Orthorhombic LiSn2B4 from first principles

LiSn2B4 was modelled from LiGe2C4 (Amm2; itself made from LiC6 by substitution) by replacing Ge by Sn, then replacing C by B.

rev-vdW-DF2: plane-wave DFT (VASP), gave the structure

Computing times, on virtual CPUs of a shared server
Method | k-points | One run
rev-vdW-DF2 (VASP) | 10×7×7 | 3 min on 2 CPUs
r2SCAN+rVV10 (VASP) | 10×7×7 | 4.3 min on 2 CPUs
One run is the wall time to compute the 7-atom cell from scratch, at fixed geometry with those k-points, plus any analysis of its bands, orbitals and charges, which differs between methods.

The cell's proportions changed by 34% as it relaxed. A machine-learned potential finds that this structure, once disturbed, distorts and gains at least 328 meV per atom. The density of states is a broadened average over interpolated bands, and can be 20% or more from the value at the Fermi level itself. In a related crystal, the density of states at E_F still moved on a denser k-mesh.

The crystal is orthorhombic (Amm2). Its primitive cell in JSON:
{"lattice_angstrom": [[3.0617, 0.0, 0.0], [0.0, 3.1345, 5.9179], [0.0, -3.1345, 5.9179]], "species": ["Li", "B", "B", "B", "B", "Sn", "Sn"], "fractional": [[0.0, 0.9747, 0.9747], [0.5, 0.2343, 0.9823], [0.5, 0.7232, 0.4703], [0.5, 0.4703, 0.7232], [0.5, 0.9823, 0.2343], [0.5, 0.0653, 0.5499], [0.5, 0.5499, 0.0653]]}

In rev-vdW-DF2 it is unstable against its elements.

Method | Formation energy (eV/atom) | Volume per atom (Å³) | Density of states at E_F (states/eV per atom)
rev-vdW-DF2 | 0.440 | 16.23 | 0.32

It has no band gap in rev-vdW-DF2, and the states at the Fermi level are mainly B p and Sn p. Local-orbital LDA in the program SIESTA disagrees on the formation energy, giving 0.565 eV/atom.